Orthorhombic SiGe3S4Se4 from first principles

SiGe3S4Se4 was modelled from SiSSe (Cmmm) by replacing 75% of the Si by Ge in an ordered pattern.

How was it computed?
Our DFT code relaxed the cell in r2SCAN+D3(BJ), with our DFT code's soft PAW datasets, plane waves to 500 eV, Gaussian smearing of 0.02 eV. A copy was also relaxed with the hybrid HSE06+D3(BJ) (our DFT code).

Computing times, on virtual CPUs of a shared AMD EPYC server
Method | k-points | One run
r2SCAN+D3(BJ) (our DFT code) | 4×4×4 | 1.9 min on 1 CPU
SCAN (VASP) | 4×4×4 | not given
M05 (VASP) | 2×2×2 | not given
HSE06+D3(BJ) (our DFT code) | 2×2×2 | 56 s on 1 CPU
One run is the wall time to compute the 12-atom cell from scratch, at fixed geometry with those k-points, plus any analysis of its bands, orbitals and charges, which differs between methods. Semilocal runs correct the energies, forces and stresses of HSE06+D3(BJ) (our DFT code) for a coarse k-mesh, and a single run's time leaves them out.

The formation energy's elemental references include the S8 molecule. HSE06+D3(BJ) (our DFT code): In tests on layered crystals, this functional made a layer's own lattice about 1% too small, and put the layers about 3% too close. The HSE06+D3(BJ) k-mesh is coarse, which can put its gap about 0.05 eV off.

Where are the atoms?
The crystal is orthorhombic (Imm2). Its primitive cell in fractional coordinates:
a, b, c = 7.176, 7.528, 7.528 Å; α, β, γ = 67.42°, 61.53°, 61.53°
Ge 0.8561 0.1439 0.1439
Ge 0.3593 0.1407 0.1407
Ge 0.1425 0.8575 0.8575
Si 0.64 0.86 0.86
S 0.5067 0.7971 0.1894
S 0.9989 0.8007 0.2014
S 0.5067 0.1894 0.7971
S 0.9989 0.2014 0.8007
Se 0.9608 0.2914 0.2914
Se 0.4564 0.2914 0.2914
Se 0.5452 0.7132 0.7132
Se 0.0285 0.7132 0.7132

What does the calculation predict?
Band gap (eV): r2SCAN+D3(BJ) gives 1.53, HSE06+D3(BJ) gives 2.19
Formation energy (eV/atom): r2SCAN+D3(BJ) gives −0.436, HSE06+D3(BJ) gives −0.451
Volume per atom (Å³): r2SCAN+D3(BJ) gives 25.64, HSE06+D3(BJ) gives 24.26
Bulk modulus (GPa): HSE06+D3(BJ) gives 21

In r2SCAN+D3(BJ) the gap is nearly direct in this ordered cell; the valence edge is mainly S p; the conduction edge is mainly Ge s and Se p. M05 typically makes a semiconductor's gap 0.8 eV too wide. The hybrid M05 in the program VASP disagrees on the band gap, giving 3.16 eV. rVV10 in our DFT code disagrees on the band gap, giving 0.75 eV.

What is known of its stability?
At 0 K, r2SCAN+D3(BJ) finds no imaginary vibration at the zone centre.